Computed properties of AsGaY2N4 (Pm)

AsGaY2N4 was built from InGaAl2N4 (Pm; itself made from GaAl3N4 by substitution) by replacing In by As, then replacing Al by Y.

PBEsol: plane-wave DFT (VASP), gave the structure
HSE06@PBE: hybrid DFT (GPAW), at the PBEsol geometry
MACE-MPA-0: machine-learned potential, relaxed for itself

Computing times, on virtual CPUs of a shared server
Method | k-points | One run
PBEsol (VASP) | 8×13×8 | not given
SCAN (VASP) | 8×13×8 | not given
HSE06@PBE (GPAW) | 4×7×4 | 5.7 min on 8 CPUs
MACE-MPA-0 | n/a | under 1 s on 1 CPU
One run is the wall time to compute the 8-atom cell from scratch, at fixed geometry with those k-points, plus any analysis of its bands, orbitals and charges, which differs between methods.

The cell's proportions changed by 42% as it relaxed. A machine-learned potential finds that this structure, once disturbed, distorts and gains at least 106 meV per atom. In PBEsol, the conduction edge lies off the points of symmetry and was only roughly located, which at times puts the electron mass 10% or more off.

The crystal is monoclinic (Pm). Its primitive cell in JSON:
{"lattice_angstrom": [[-0.0488, 4.9598, 0.0], [0.0, 0.0, 3.5487], [6.8725, 0.0778, 0.0]], "species": ["N", "N", "N", "N", "Y", "Y", "Ga", "As"], "fractional": [[0.1022, 0.0, 0.6588], [0.1593, 0.5, 0.1653], [0.5758, 0.5, 0.7746], [0.5542, 0.0, 0.3614], [0.0296, 0.5, 0.8354], [0.0376, 0.0, 0.3474], [0.4997, 0.0, 0.6599], [0.5251, 0.5, 0.1973]]}

Band gap (eV): PBEsol gives 0.64, HSE06@PBE gives 1.00
Formation energy (eV/atom): PBEsol gives −0.777, MACE-MPA-0 gives −0.754
Volume per atom (Å³): PBEsol gives 15.12, MACE-MPA-0 gives 15.96
Harmonic-mean electron mass (m_e): PBEsol gives 2.586

In PBEsol the gap is indirect; the valence edge is mainly N p; the conduction edge is mainly N p and As p. Local-orbital LDA in the program CP2K disagrees on the formation energy, giving −0.978 eV/atom.

At 0 K, MACE-MPA-0 finds it unstable, with imaginary vibration at the zone centre (down to 40i cm⁻¹).